Computed properties of Li4GeSiTe6 (Cm)

Li4GeSiTe6 was built from Li4GeSiS6 (Cm; itself made from Li2SiS3 by substitution) by replacing S by Te.

How was it computed?
PBE: plane-wave DFT (VASP), gave the structure
HSEsol: hybrid DFT (VASP), at the PBE geometry
PET-OMat-S: machine-learned potential, relaxed for itself

Computing times, on virtual CPUs of a shared server
Method | k-points | One run
PBE (VASP) | 5×5×4 | 4.9 min on 2 CPUs
r2SCAN+rVV10 (VASP) | 5×5×4 | 6.7 min on 2 CPUs
HSEsol (VASP) | 3×3×3 | 11 min on 2 CPUs
PET-OMat-S | n/a | under 1 s on 1 CPU
One run is the wall time to compute the 12-atom cell from scratch, at fixed geometry with those k-points, plus any analysis of its bands, orbitals and charges, which differs between methods.

Spin-orbit coupling is left out of the properties listed below, though the crystal holds Te. In PBE, the conduction edge lies off the points of symmetry and was only roughly located, which at times puts the electron mass 10% or more off.

Where are the atoms?
The crystal is monoclinic (Cm). Its primitive cell in extended XYZ format, in Å:
12
Lattice="-3.8818 -6.6918 0.0117 -3.8818 6.6918 0.0117 0.0199 0 -7.1222" pbc="T T T"
Li -2.707 -2.194 -0.113
Li -5.049 2.222 -3.646
Li -5.049 -2.222 -3.646
Li -2.707 2.194 -0.113
Si -1.249 0 -3.549
Te -2.39 -2.098 -2.844
Te -5.311 2.172 -6.387
Te -5.311 -2.172 -6.387
Te -2.39 2.098 -2.844
Te -6.561 0 -2.705
Te -1.238 0 -6.183
Ge -6.491 0 -7.093

Li has 4 Te at 2.75 to 2.85 Å; Si has 4 Te at 2.49 to 2.63 Å; Ge has 4 Te at 2.57 to 2.73 Å.

What does the calculation predict?
Property | Method and value
Band gap (eV) | PBE gives 0.77, HSEsol gives 1.37
Formation energy (eV/atom) | PBE gives −0.524, PET-OMat-S gives −0.535
Volume per atom (Å³) | PBE gives 30.83, PET-OMat-S gives 30.83
Bulk modulus (GPa) | PET-OMat-S gives 22
Harmonic-mean electron mass (m_e) | PBE gives 0.514
Harmonic-mean hole mass (m_e) | PBE gives 0.41

In PBE the gap is indirect; the valence edge is mainly Te p; the conduction edge is mainly Te p and Ge s.

What is known of its stability?
At 0 K, PET-OMat-S finds no imaginary vibration at the zone centre.